Relaxed structures: CaGeP2O8

In CaGeP2O8, every Ge atom was replaced by Si or Pb. Each began in the structure of CaGeP2O8, and the atoms and the lattice relaxed within its symmetry.

CaGeP2O8 (C2/c), relaxed in PBEsol (VASP):
{"group": "C2/c", "cell": {"a": 15.716, "b": 5.091, "c": 7.787, "beta": 117.04}, "sites": [["Ca", "4e", 0, 0.3336, 0.75], ["Ge", "4c", 0.25, 0.25, 0], ["O", "8f", 0.0436, 0.2789, 0.0902], ["O", "8f", 0.142, 0.0316, 0.8562], ["O", "8f", 0.1606, 0.4652, 0.4033], ["O", "8f", 0.2265, 0.2275, 0.2083], ["P", "8f", 0.1419, 0.2359, 0.2552]]}

CaGeP2O8 (C2/c), relaxed in r2SCAN-L (VASP):
{"group": "C2/c", "cell": {"a": 15.684, "b": 5.093, "c": 7.778, "beta": 116.87}, "sites": [["Ca", "4e", 0, 0.3291, 0.75], ["Ge", "4c", 0.25, 0.25, 0], ["O", "8f", 0.0436, 0.2775, 0.0913], ["O", "8f", 0.1422, 0.03, 0.8574], ["O", "8f", 0.1602, 0.4658, 0.4029], ["O", "8f", 0.2264, 0.2285, 0.2088], ["P", "8f", 0.1417, 0.2364, 0.2555]]}

CaPbP2O8 (C2/c), relaxed in r2SCAN-L (VASP):
{"group": "C2/c", "cell": {"a": 16.543, "b": 5.378, "c": 8.069, "beta": 117.72}, "sites": [["Ca", "4e", 0, 0.255, 0.75], ["O", "8f", 0.0455, 0.2515, 0.0667], ["O", "8f", 0.1347, 0.0097, 0.3597], ["O", "8f", 0.1358, 0.4859, 0.3628], ["O", "8f", 0.2247, 0.2484, 0.237], ["P", "8f", 0.1333, 0.2489, 0.2461], ["Pb", "4c", 0.25, 0.25, 0]]}

CaPbP2O8 (C2/c), held on the lattice of CaGeP2O8, relaxed in PBEsol (VASP):
{"group": "C2/c", "cell": {"a": 15.717, "b": 5.091, "c": 7.787, "beta": 117.04}, "sites": [["Ca", "4e", 0, 0.3533, 0.75], ["O", "8f", 0.0366, 0.2787, 0.0763], ["O", "8f", 0.1192, 0.0452, 0.8393], ["O", "8f", 0.1463, 0.4358, 0.4065], ["O", "8f", 0.2224, 0.1984, 0.2356], ["P", "8f", 0.1287, 0.2211, 0.2512], ["Pb", "4c", 0.25, 0.25, 0]]}
